Relaxed structures: Ir2Rh

Films of Ir2Rh with (0001) faces were cut to different thicknesses. Each has the bulk's composition, and bare surfaces. Indices refer to the conventional cell of the ordered crystal (P-3m1). On the cubic axes of the simpler crystal in which Rh and Ir aren't told apart, (0001) is of the type {111}. The in-plane lattice was held at the bulk's, and all atoms relaxed.

Ir2Rh (P-3m1), relaxed in r2SCAN (our DFT code):
{"group": "P-3m1", "cell": {"a": 2.708, "c": 6.633}, "sites": [["Ir", "2d", "1/3", "2/3", 0.3339], ["Rh", "1a", 0, 0, 0]]}

Ir2Rh (P-3m1), relaxed in PBEsol (our DFT code):
{"group": "P-3m1", "cell": {"a": 2.697, "c": 6.604}, "sites": [["Ir", "2d", "1/3", "2/3", 0.3337], ["Rh", "1a", 0, 0, 0]]}

Ir2Rh (P-3m1), relaxed in r2SCAN+SOC (our DFT code):
{"group": "P-3m1", "cell": {"a": 2.709, "c": 6.636}, "sites": [["Ir", "2d", "1/3", "2/3", 0.3336], ["Rh", "1a", 0, 0, 0]]}

Ir2Rh (P-3m1), relaxed in vdW-DF (SIESTA):
{"group": "P-3m1", "cell": {"a": 2.763, "c": 6.771}, "sites": [["Ir", "2d", "1/3", "2/3", 0.3342], ["Rh", "1a", 0, 0, 0]]}

The (0001) surface of Ir2Rh (P-3m1), 6.6 Å film, relaxed in r2SCAN (our DFT code):
3
Lattice="2.7079 0 0 -1.354 2.3451 0 0 0 17.4081" pbc="T T F"
Ir 0 1.563 6.564
Rh 0 0 8.704
Ir 1.354 0.782 10.844

The (0001) surface of Ir2Rh (P-3m1), 6.6 Å film, relaxed in PBEsol (our DFT code):
3
Lattice="2.697 0 0 -1.3485 2.3356 0 0 0 17.4081" pbc="T T F"
Ir 0 1.557 6.568
Rh 0 0 8.704
Ir 1.348 0.779 10.84

The (0001) surface of Ir2Rh (P-3m1), 6.6 Å film, relaxed in r2SCAN+SOC (our DFT code):
3
Lattice="2.7092 0 0 -1.3546 2.3463 0 0 0 17.4081" pbc="T T F"
Ir 0 1.564 6.555
Rh 0 0 8.704
Ir 1.355 0.782 10.853

The (0001) surface of Ir2Rh (P-3m1), 6.6 Å film, relaxed in vdW-DF (SIESTA):
3
Lattice="2.7633 0 0 -1.3817 2.3931 0 0 0 17.4081" pbc="T T F"
Ir 0 1.595 6.527
Rh 0 0 8.704
Ir 1.382 0.798 10.881

The (0001) surface of Ir2Rh (P-3m1), 13.2 Å film, relaxed in r2SCAN (our DFT code):
6
Lattice="2.7079 0 0 -1.354 2.3451 0 0 0 24.0119" pbc="T T F"
Ir 0 1.563 6.539
Rh 0 0 8.693
Ir 1.354 0.782 10.9
Ir 0 1.563 13.112
Rh 0 0 15.319
Ir 1.354 0.782 17.473

The (0001) surface of Ir2Rh (P-3m1), 13.2 Å film, relaxed in PBEsol (our DFT code):
6
Lattice="2.697 0 0 -1.3485 2.3356 0 0 0 24.0119" pbc="T T F"
Ir 0 1.557 6.558
Rh 0 0 8.706
Ir 1.348 0.779 10.905
Ir 0 1.557 13.107
Rh 0 0 15.306
Ir 1.348 0.779 17.454

The (0001) surface of Ir2Rh (P-3m1), 13.2 Å film, relaxed in r2SCAN+SOC (our DFT code):
6
Lattice="2.7092 0 0 -1.3546 2.3463 0 0 0 24.0119" pbc="T T F"
Ir 0 1.564 6.527
Rh 0 0 8.688
Ir 1.355 0.782 10.898
Ir 0 1.564 13.114
Rh 0 0 15.324
Ir 1.355 0.782 17.485

The (0001) surface of Ir2Rh (P-3m1), 13.2 Å film, relaxed in vdW-DF (SIESTA):
6
Lattice="2.7633 0 0 -1.3817 2.3931 0 0 0 24.0119" pbc="T T F"
Ir 0 1.595 6.432
Rh 0 0 8.625
Ir 1.382 0.798 10.877
Ir 0 1.595 13.135
Rh 0 0 15.387
Ir 1.382 0.798 17.58

The (0001) surface of Ir2Rh (P-3m1), 19.8 Å film, relaxed in r2SCAN (our DFT code):
9
Lattice="2.7079 0 0 -1.354 2.3451 0 0 0 30.6158" pbc="T T F"
Ir 0 1.563 6.522
Rh 0 0 8.678
Ir 1.354 0.782 10.885
Ir 0 1.563 13.092
Rh 0 0 15.308
Ir 1.354 0.782 17.524
Ir 0 1.563 19.731
Rh 0 0 21.938
Ir 1.354 0.782 24.094

The (0001) surface of Ir2Rh (P-3m1), 19.8 Å film, relaxed in PBEsol (our DFT code):
9
Lattice="2.697 0 0 -1.3485 2.3356 0 0 0 30.6158" pbc="T T F"
Ir 0 1.557 6.556
Rh 0 0 8.706
Ir 1.348 0.779 10.903
Ir 0 1.557 13.102
Rh 0 0 15.308
Ir 1.348 0.779 17.514
Ir 0 1.557 19.713
Rh 0 0 21.91
Ir 1.348 0.779 24.06

The (0001) surface of Ir2Rh (P-3m1), 19.8 Å film, relaxed in r2SCAN+SOC (our DFT code):
9
Lattice="2.7092 0 0 -1.3546 2.3463 0 0 0 30.6158" pbc="T T F"
Ir 0 1.564 6.511
Rh 0 0 8.672
Ir 1.355 0.782 10.881
Ir 0 1.564 13.092
Rh 0 0 15.308
Ir 1.355 0.782 17.524
Ir 0 1.564 19.734
Rh 0 0 21.944
Ir 1.355 0.782 24.105

The (0001) surface of Ir2Rh (P-3m1), 19.8 Å film, relaxed in vdW-DF (SIESTA):
9
Lattice="2.7633 0 0 -1.3817 2.3931 0 0 0 30.6158" pbc="T T F"
Ir 0 1.595 6.345
Rh 0 0 8.54
Ir 1.382 0.798 10.791
Ir 0 1.595 13.043
Rh 0 0 15.308
Ir 1.382 0.798 17.572
Ir 0 1.595 19.824
Rh 0 0 22.076
Ir 1.382 0.798 24.271
